Relaxed structures: OsRuFe2P4

In OsRuFe2P4, every Os atom was replaced by Cr or Rh. Each began in the structure of OsRuFe2P4, and the atoms and the lattice relaxed within its symmetry.

CrRuFe2P4 (Pm), spin-polarized, relaxed in PBEsol:
{"group": "Pm", "cell": {"a": 5.297, "b": 3.0, "c": 5.891, "beta": 90.36}, "sites": [["Cr", "1b", 0.0038, 0.5, 0.5567], ["Fe", "1a", 0.4968, 0, 0.0405], ["Fe", "1a", 0.9955, 0, 0.9516], ["P", "1a", 0.3008, 0, 0.6987], ["P", "1a", 0.8207, 0, 0.3047], ["P", "1b", 0.1814, 0.5, 0.1782], ["P", "1b", 0.6927, 0.5, 0.8246], ["Ru", "1b", 0.5023, 0.5, 0.445]]}
